Tetragonal Ba4CaF10 from first principles

The starting structure is a calculated one from the Alexandria database (agm005996206).

Method
Our DFT code relaxed the cell in HSE06, with our DFT code's soft PAW datasets, plane waves to 420 eV, Gaussian smearing of 0.02 eV. That geometry also served for r2SCAN+SOC (our DFT code). A copy was also relaxed with r2SCAN (our DFT code).

Computing times, on virtual CPUs of a shared AMD EPYC server
Method | k-points | One run
HSE06 (our DFT code) | 5×5×5 | 38 s on 6 CPUs
HSE06 (VASP) | 3×3×3 | not given
r2SCAN (our DFT code) | 5×5×5 | 60 s on 1 CPU
r2SCAN+SOC (our DFT code) | 5×5×5 | 71 s on 2 CPUs
HISS+SOC (our DFT code) | 3×3×3 | 1.9 min on 6 CPUs
One run is the wall time to compute the 15-atom cell from scratch, at fixed geometry with those k-points, plus any analysis of its bands, orbitals and charges, which differs between methods. Semilocal runs correct the energies, forces and stresses of HSE06 (VASP) and HISS+SOC (our DFT code) for a coarse k-mesh, and a single run's time leaves them out.

Structure
The crystal is tetragonal (I4/m). Its primitive cell in POSCAR format:
Ba4CaF10
1.0
-4.789 4.789 3.0371
4.789 -4.789 3.0371
4.789 4.789 -3.0371
F Ca Ba
10 1 4
Direct
0.75 0.25 0.5
0.25 0.75 0.5
0.8607 0.9542 0.2825
0.1393 0.0458 0.7175
0.5783 0.8607 0.9065
0.4217 0.1393 0.0935
0.6717 0.5783 0.7175
0.3283 0.4217 0.2825
0.9542 0.6717 0.0935
0.0458 0.3283 0.9065
0 0 0
0.2042 0.3983 0.6025
0.7958 0.6017 0.3975
0.6017 0.2042 0.8059
0.3983 0.7958 0.1941

Ba has 8 F at 2.65 to 2.69 Å; Ca has 8 F at 2.47 Å.

Properties
Band gap (eV): HSE06 gives 8.69, r2SCAN gives 7.34, r2SCAN+SOC gives 7.31
Formation energy (eV/atom): HSE06 gives −4.022, r2SCAN gives −4.166
Volume per atom (Å³): HSE06 gives 18.57, r2SCAN gives 18.42
Harmonic-mean electron mass (m_e): r2SCAN gives 0.538, r2SCAN+SOC gives 0.535

In HSE06 the gap is indirect; the conduction edge is mainly F s and Ba s.

Stability
At 0 K, PBEsol in our DFT code finds no imaginary vibration at the zone centre.